Relaxed structures: YHf4Co5

In YHf4Co5, every Co atom was replaced by Mn, Fe or Ni. Each began in the structure of YHf4Co5, and the atoms and the lattice relaxed within its symmetry.

YHf4Co5 (P4/mmm), relaxed in r2SCAN (VASP):
{"group": "P4/mmm", "cell": {"a": 3.144, "c": 16.104}, "sites": [["Co", "1d", 0.5, 0.5, 0.5], ["Co", "2h", 0.5, 0.5, 0.1267], ["Co", "2h", 0.5, 0.5, 0.3126], ["Hf", "2g", 0, 0, 0.2088], ["Hf", "2g", 0, 0, 0.4037], ["Y", "1a", 0, 0, 0]]}

YHf4Co5 (P4/mmm), relaxed in PBEsol (VASP):
{"group": "P4/mmm", "cell": {"a": 3.125, "c": 15.918}, "sites": [["Co", "1d", 0.5, 0.5, 0.5], ["Co", "2h", 0.5, 0.5, 0.1242], ["Co", "2h", 0.5, 0.5, 0.3109], ["Hf", "2g", 0, 0, 0.2078], ["Hf", "2g", 0, 0, 0.4033], ["Y", "1a", 0, 0, 0]]}

YHf4Mn5 (P4/mmm), spin-polarized, relaxed in PBEsol (VASP):
{"group": "P4/mmm", "cell": {"a": 3.161, "c": 15.955}, "sites": [["Hf", "2g", 0, 0, 0.2093], ["Hf", "2g", 0, 0, 0.4036], ["Mn", "1d", 0.5, 0.5, 0.5], ["Mn", "2h", 0.5, 0.5, 0.119], ["Mn", "2h", 0.5, 0.5, 0.3052], ["Y", "1a", 0, 0, 0]]}

YHf4Fe5 (P4/mmm), relaxed in PBEsol (VASP):
{"group": "P4/mmm", "cell": {"a": 3.117, "c": 15.741}, "sites": [["Fe", "1d", 0.5, 0.5, 0.5], ["Fe", "2h", 0.5, 0.5, 0.1156], ["Fe", "2h", 0.5, 0.5, 0.3066], ["Hf", "2g", 0, 0, 0.2049], ["Hf", "2g", 0, 0, 0.4017], ["Y", "1a", 0, 0, 0]]}

YHf4Ni5 (P4/mmm), unstable to distortion according to a learned potential, relaxed in PBEsol (VASP):
{"group": "P4/mmm", "cell": {"a": 3.174, "c": 15.928}, "sites": [["Hf", "2g", 0, 0, 0.2072], ["Hf", "2g", 0, 0, 0.4036], ["Ni", "1d", 0.5, 0.5, 0.5], ["Ni", "2h", 0.5, 0.5, 0.1242], ["Ni", "2h", 0.5, 0.5, 0.305], ["Y", "1a", 0, 0, 0]]}
